Relaxed structures: NbMoAlC

In NbMoAlC, one Mo atom in 8 was replaced by Ti, V or Cr. All runs used one cell of 32 atoms, in which the atoms and the lattice relaxed.

NbMoAlC (P63mc), relaxed in r2SCAN+rVV10:
{"group": "P6_3mc", "cell": {"a": 3.063, "c": 13.589}, "sites": [["Al", "2b", "1/3", "2/3", 0.7543], ["C", "2a", 0, 0, 0.4958], ["Mo", "2b", "1/3", "2/3", 0.4109], ["Nb", "2b", "1/3", "2/3", 0.0891]]}

NbMoAlC (P63mc), relaxed in HSE06:
{"group": "P6_3mc", "cell": {"a": 3.062, "c": 13.492}, "sites": [["Al", "2b", "1/3", "2/3", 0.2546], ["C", "2a", 0, 0, 0.4956], ["Mo", "2b", "1/3", "2/3", 0.9118], ["Nb", "2b", "1/3", "2/3", 0.588]]}

Ti substituting for Mo in NbMoAlC (P63mc), 1 in 8, relaxed in r2SCAN:
{"group": "P3m1", "cell": {"a": 6.141, "c": 13.619}, "sites": [["Al", "1a", 0, 0, 0.2545], ["Al", "1c", "2/3", "1/3", 0.7546], ["Al", "3d", 0.1683, 0.3366, 0.7532], ["Al", "3d", 0.5011, 0.0022, 0.2544], ["C", "1b", "1/3", "2/3", 0.4953], ["C", "1b", "1/3", "2/3", 0.9964], ["C", "3d", 0.3292, 0.1646, 0.9966], ["C", "3d", 0.3321, 0.166, 0.4953], ["Mo", "1c", "2/3", "1/3", 0.4114], ["Mo", "3d", 0.1668, 0.3335, 0.4109], ["Mo", "3d", 0.5006, 0.0012, 0.9121], ["Nb", "1a", 0, 0, 0.5899], ["Nb", "1c", "2/3", "1/3", 0.0873], ["Nb", "3d", 0.1662, 0.3325, 0.0896], ["Nb", "3d", 0.5002, 0.0004, 0.5876], ["Ti", "1a", 0, 0, 0.9117]]}

Ti substituting for Mo in NbMoAlC (P63mc), 1 in 8, relaxed in PBEsol:
{"group": "P3m1", "cell": {"a": 6.109, "c": 13.553}, "sites": [["Al", "1a", 0, 0, 0.2542], ["Al", "1c", "2/3", "1/3", 0.7545], ["Al", "3d", 0.168, 0.336, 0.7532], ["Al", "3d", 0.5009, 0.0019, 0.2542], ["C", "1b", "1/3", "2/3", 0.4955], ["C", "1b", "1/3", "2/3", 0.9964], ["C", "3d", 0.3295, 0.1648, 0.9966], ["C", "3d", 0.3322, 0.1661, 0.4955], ["Mo", "1c", "2/3", "1/3", 0.4117], ["Mo", "3d", 0.1667, 0.3335, 0.4113], ["Mo", "3d", 0.5006, 0.0012, 0.9124], ["Nb", "1a", 0, 0, 0.5895], ["Nb", "1c", "2/3", "1/3", 0.0871], ["Nb", "3d", 0.1662, 0.3324, 0.0891], ["Nb", "3d", 0.5002, 0.0004, 0.5874], ["Ti", "1a", 0, 0, 0.9118]]}

Ti substituting for Mo in NbMoAlC (P63mc), 1 in 8, relaxed in r2SCAN+rVV10:
{"group": "P3m1", "cell": {"a": 6.128, "c": 13.604}, "sites": [["Al", "1a", 0, 0, 0.2544], ["Al", "1c", "2/3", "1/3", 0.7546], ["Al", "3d", 0.1682, 0.3364, 0.7532], ["Al", "3d", 0.501, 0.0021, 0.2544], ["C", "1b", "1/3", "2/3", 0.4954], ["C", "1b", "1/3", "2/3", 0.9964], ["C", "3d", 0.3292, 0.1646, 0.9966], ["C", "3d", 0.3321, 0.166, 0.4953], ["Mo", "1c", "2/3", "1/3", 0.4112], ["Mo", "3d", 0.1668, 0.3336, 0.4107], ["Mo", "3d", 0.5006, 0.0012, 0.9119], ["Nb", "1a", 0, 0, 0.5901], ["Nb", "1c", "2/3", "1/3", 0.0875], ["Nb", "3d", 0.1663, 0.3325, 0.0898], ["Nb", "3d", 0.5002, 0.0005, 0.5878], ["Ti", "1a", 0, 0, 0.9116]]}

Ti substituting for Mo in NbMoAlC (P63mc), 1 in 8, relaxed in HSE06:
{"group": "P3m1", "cell": {"a": 6.125, "c": 13.511}, "sites": [["Al", "1a", 0, 0, 0.2547], ["Al", "1c", "2/3", "1/3", 0.7549], ["Al", "3d", 0.1685, 0.337, 0.7532], ["Al", "3d", 0.5013, 0.0027, 0.2548], ["C", "1b", "1/3", "2/3", 0.4951], ["C", "1b", "1/3", "2/3", 0.9963], ["C", "3d", 0.3278, 0.1639, 0.9966], ["C", "3d", 0.332, 0.166, 0.495], ["Mo", "1c", "2/3", "1/3", 0.412], ["Mo", "3d", 0.1668, 0.3337, 0.4115], ["Mo", "3d", 0.5007, 0.0014, 0.9129], ["Nb", "1a", 0, 0, 0.5892], ["Nb", "1c", "2/3", "1/3", 0.0859], ["Nb", "3d", 0.1663, 0.3326, 0.0891], ["Nb", "3d", 0.5002, 0.0004, 0.5868], ["Ti", "1a", 0, 0, 0.912]]}

V substituting for Mo in NbMoAlC (P63mc), 1 in 8, relaxed in r2SCAN:
{"group": "P3m1", "cell": {"a": 6.129, "c": 13.577}, "sites": [["Al", "1a", 0, 0, 0.2541], ["Al", "1c", "2/3", "1/3", 0.7545], ["Al", "3d", 0.1638, 0.3277, 0.7554], ["Al", "3d", 0.5011, 0.0021, 0.2539], ["C", "1b", "1/3", "2/3", 0.4959], ["C", "1b", "1/3", "2/3", 0.9953], ["C", "3d", 0.3262, 0.1631, 0.9942], ["C", "3d", 0.3333, 0.1667, 0.4959], ["Mo", "1c", "2/3", "1/3", 0.4114], ["Mo", "3d", 0.1667, 0.3335, 0.4109], ["Mo", "3d", 0.5006, 0.0013, 0.9108], ["Nb", "1a", 0, 0, 0.5892], ["Nb", "1c", "2/3", "1/3", 0.0864], ["Nb", "3d", 0.0002, 0.5001, 0.5894], ["Nb", "3d", 0.1664, 0.3327, 0.0887], ["V", "1a", 0, 0, 0.9157]]}

V substituting for Mo in NbMoAlC (P63mc), 1 in 8, relaxed in PBEsol:
{"group": "P3m1", "cell": {"a": 6.097, "c": 13.519}, "sites": [["Al", "1a", 0, 0, 0.2539], ["Al", "1c", "2/3", "1/3", 0.7544], ["Al", "3d", 0.1641, 0.3281, 0.7554], ["Al", "3d", 0.5009, 0.0018, 0.2537], ["C", "1b", "1/3", "2/3", 0.4961], ["C", "1b", "1/3", "2/3", 0.9954], ["C", "3d", 0.3266, 0.1633, 0.9943], ["C", "3d", 0.3333, 0.1667, 0.4961], ["Mo", "1c", "2/3", "1/3", 0.4118], ["Mo", "3d", 0.1667, 0.3335, 0.4113], ["Mo", "3d", 0.5006, 0.0012, 0.9112], ["Nb", "1a", 0, 0, 0.5889], ["Nb", "1c", "2/3", "1/3", 0.0861], ["Nb", "3d", 0.0002, 0.5001, 0.589], ["Nb", "3d", 0.1663, 0.3325, 0.0882], ["V", "1a", 0, 0, 0.9157]]}

V substituting for Mo in NbMoAlC (P63mc), 1 in 8, relaxed in r2SCAN+rVV10:
{"group": "P3m1", "cell": {"a": 6.115, "c": 13.566}, "sites": [["Al", "1a", 0, 0, 0.2541], ["Al", "1c", "2/3", "1/3", 0.7545], ["Al", "3d", 0.1639, 0.3277, 0.7554], ["Al", "3d", 0.5011, 0.0021, 0.2539], ["C", "1b", "1/3", "2/3", 0.4959], ["C", "1b", "1/3", "2/3", 0.9953], ["C", "3d", 0.3262, 0.1631, 0.9942], ["C", "3d", 0.3333, 0.1667, 0.496], ["Mo", "1c", "2/3", "1/3", 0.4112], ["Mo", "3d", 0.1667, 0.3335, 0.4107], ["Mo", "3d", 0.5006, 0.0012, 0.9106], ["Nb", "1a", 0, 0, 0.5894], ["Nb", "1c", "2/3", "1/3", 0.0866], ["Nb", "3d", 0.0002, 0.5001, 0.5896], ["Nb", "3d", 0.1664, 0.3327, 0.0888], ["V", "1a", 0, 0, 0.9155]]}

V substituting for Mo in NbMoAlC (P63mc), 1 in 8, relaxed in HSE06:
{"group": "P3m1", "cell": {"a": 6.117, "c": 13.45}, "sites": [["Al", "1a", 0, 0, 0.2544], ["Al", "1c", "2/3", "1/3", 0.7548], ["Al", "3d", 0.1641, 0.3283, 0.7558], ["Al", "3d", 0.5012, 0.0024, 0.2541], ["C", "1b", "1/3", "2/3", 0.4957], ["C", "1b", "1/3", "2/3", 0.9951], ["C", "3d", 0.3249, 0.1624, 0.9939], ["C", "3d", 0.3332, 0.1666, 0.4958], ["Mo", "1c", "2/3", "1/3", 0.4122], ["Mo", "3d", 0.1668, 0.3335, 0.4115], ["Mo", "3d", 0.5008, 0.0015, 0.9116], ["Nb", "1a", 0, 0, 0.5886], ["Nb", "1c", "2/3", "1/3", 0.0852], ["Nb", "3d", 0.0002, 0.5001, 0.5886], ["Nb", "3d", 0.1664, 0.3328, 0.0879], ["V", "1a", 0, 0, 0.9163]]}

Cr substituting for Mo in NbMoAlC (P63mc), 1 in 8, relaxed in r2SCAN:
{"group": "P3m1", "cell": {"a": 6.122, "c": 13.562}, "sites": [["Al", "1a", 0, 0, 0.2539], ["Al", "1c", "2/3", "1/3", 0.7549], ["Al", "3d", 0.1595, 0.3189, 0.7569], ["Al", "3d", 0.5007, 0.0014, 0.2535], ["C", "1b", "1/3", "2/3", 0.4964], ["C", "1b", "1/3", "2/3", 0.9943], ["C", "3d", 0.3262, 0.1631, 0.9925], ["C", "3d", 0.3343, 0.1671, 0.4964], ["Cr", "1a", 0, 0, 0.9191], ["Mo", "1c", "2/3", "1/3", 0.4114], ["Mo", "3d", 0.1668, 0.3337, 0.4111], ["Mo", "3d", 0.5007, 0.0013, 0.9098], ["Nb", "1a", 0, 0, 0.5886], ["Nb", "1c", "2/3", "1/3", 0.0861], ["Nb", "3d", 0.0005, 0.5003, 0.5906], ["Nb", "3d", 0.1663, 0.3327, 0.0876]]}

Cr substituting for Mo in NbMoAlC (P63mc), 1 in 8, relaxed in PBEsol:
{"group": "P3m1", "cell": {"a": 6.089, "c": 13.507}, "sites": [["Al", "1a", 0, 0, 0.2537], ["Al", "1c", "2/3", "1/3", 0.7548], ["Al", "3d", 0.1604, 0.3208, 0.7567], ["Al", "3d", 0.5006, 0.0012, 0.2533], ["C", "1b", "1/3", "2/3", 0.4965], ["C", "1b", "1/3", "2/3", 0.9945], ["C", "3d", 0.3262, 0.1631, 0.9928], ["C", "3d", 0.3341, 0.1671, 0.4965], ["Cr", "1a", 0, 0, 0.919], ["Mo", "1c", "2/3", "1/3", 0.4116], ["Mo", "3d", 0.1668, 0.3337, 0.4116], ["Mo", "3d", 0.5006, 0.0012, 0.9103], ["Nb", "1a", 0, 0, 0.5885], ["Nb", "1c", "2/3", "1/3", 0.0857], ["Nb", "3d", 0.0004, 0.5002, 0.59], ["Nb", "3d", 0.1663, 0.3326, 0.0873]]}

Cr substituting for Mo in NbMoAlC (P63mc), 1 in 8, relaxed in r2SCAN+rVV10:
{"group": "P3m1", "cell": {"a": 6.107, "c": 13.548}, "sites": [["Al", "1a", 0, 0, 0.2539], ["Al", "1c", "2/3", "1/3", 0.7549], ["Al", "3d", 0.1595, 0.319, 0.7569], ["Al", "3d", 0.5007, 0.0013, 0.2534], ["C", "1b", "1/3", "2/3", 0.4965], ["C", "1b", "1/3", "2/3", 0.9943], ["C", "3d", 0.3261, 0.1631, 0.9925], ["C", "3d", 0.3343, 0.1672, 0.4964], ["Cr", "1a", 0, 0, 0.9188], ["Mo", "1c", "2/3", "1/3", 0.4112], ["Mo", "3d", 0.1669, 0.3337, 0.4109], ["Mo", "3d", 0.5007, 0.0013, 0.9096], ["Nb", "1a", 0, 0, 0.5888], ["Nb", "1c", "2/3", "1/3", 0.0862], ["Nb", "3d", 0.0005, 0.5003, 0.5908], ["Nb", "3d", 0.1664, 0.3327, 0.0878]]}

Cr substituting for Mo in NbMoAlC (P63mc), 1 in 8, relaxed in HSE06:
{"group": "P3m1", "cell": {"a": 6.105, "c": 13.45}, "sites": [["Al", "1a", 0, 0, 0.2543], ["Al", "1c", "2/3", "1/3", 0.7551], ["Al", "3d", 0.1597, 0.3194, 0.7574], ["Al", "3d", 0.5006, 0.0012, 0.2537], ["C", "1b", "1/3", "2/3", 0.4965], ["C", "1b", "1/3", "2/3", 0.9941], ["C", "3d", 0.3259, 0.163, 0.9921], ["C", "3d", 0.3341, 0.1671, 0.4963], ["Cr", "1a", 0, 0, 0.9194], ["Mo", "1c", "2/3", "1/3", 0.4122], ["Mo", "3d", 0.167, 0.3339, 0.4119], ["Mo", "3d", 0.5005, 0.001, 0.9103], ["Nb", "1a", 0, 0, 0.588], ["Nb", "1c", "2/3", "1/3", 0.0852], ["Nb", "3d", 0.0004, 0.5002, 0.5898], ["Nb", "3d", 0.1663, 0.3325, 0.0868]]}
